Crystal record: Cs2KZrOH5 (I4mm)

This crystal was derived from Cs2KZrOF5 (I4mm) by replacing F by H.

Method
The geometry is from HSE06 (our DFT code, 420 eV cutoff) under symmetry constraints. Single-point runs followed with G0W0@HSE06 (VASP). Values from r2SCAN (our DFT code) follow a separate relaxation.

Computing times, on virtual CPUs of a shared AMD EPYC server
Method | k-points | One run
HSE06 (our DFT code) | 6×6×6 | 1.7 min on 4 CPUs
r2SCAN (our DFT code) | 6×6×6 | 58 s on 1 CPU
mBEEF (VASP) | 6×6×6 | not given
r2SCAN+rVV10 (our DFT code) | 6×6×6 | 31 s on 1 CPU
RS-DDH (VASP) | 3×3×3 | not given
G0W0@HSE06 (VASP) | 2×2×2 | not given
evGW0@PBEsol (VASP) | 2×2×2 | not given
G0W0+BSE (VASP) | 4×4×4 | not given
One run is the wall time to compute the 10-atom cell from scratch, at fixed geometry with those k-points, plus any analysis of its bands, orbitals and charges, which differs between methods. One run of RS-DDH (VASP) leaves out the run for its permittivity. The time of a method with +BSE in its name includes its semilocal bands and screening, but not the run whose gap it borrows.

The G0W0@HSE06 k-mesh misses a band edge, which was reached by a step of 0.13 eV along the r2SCAN bands.

Structure
The crystal is tetragonal (I4mm). Its primitive cell in fractional coordinates:
a, b, c = 6.693, 6.693, 6.693 Å; α, β, γ = 120.83°, 120.83°, 88.57°
O 0.9627 0.9627 0
H 0.5372 0.5372 0
H 0.952 0.952 0.4276
H 0.952 0.5244 0
H 0.5244 0.5244 0.5724
H 0.5244 0.952 0
K 0.244 0.244 0
Zr 0.7707 0.7707 0
Cs 0.5068 0.0068 0.5
Cs 0.0068 0.5068 0.5

Stability
At 0 K, HSE06 finds no imaginary vibration at the zone centre, though PBEsol in our DFT code finds it unstable, with imaginary vibration at the zone centre (down to 102i cm⁻¹).

Properties
Property | Method and value
Band gap (eV) | HSE06 gives 3.07, G0W0@HSE06 gives 4.69, r2SCAN gives 2.26
Formation energy (eV/atom) | HSE06 gives −0.711, r2SCAN gives −0.784
Volume per atom (Å³) | HSE06 gives 20.93, r2SCAN gives 20.70
Harmonic-mean electron mass (m_e) | r2SCAN gives 0.867
Harmonic-mean hole mass (m_e) | r2SCAN gives 1.66
Highest TO phonon at Γ (cm⁻¹) | HSE06 gives 1453, r2SCAN gives 1460

In HSE06 the gap is indirect. The self-consistent evGW0@PBEsol in the program VASP gives a band gap of 4.57 eV. Excitons were added by the Bethe-Salpeter equation (G0W0+BSE, in VASP), on r2SCAN bands moved rigidly to the gap of G0W0@HSE06. In tests, such excitons' binding energies lay 10 to 90% above those of published calculations. The ions are held still. In a polar crystal their screening weakens the real binding, at times severalfold if it is well under 1 eV. The equation's k-mesh and limited bands can put its refractive index 5% off, or 10% near the absorption edge. Too narrow a borrowed gap puts the excitons too low by as much, and an index too high. In G0W0+BSE, the lowest direct exciton's binding energy is 2.07 eV, the lowest bright exciton's energy is 3.78 eV and the mean refractive index at 589 nm is 1.77. The binding energy counts from the smallest direct gap, and that exciton is dark or weak.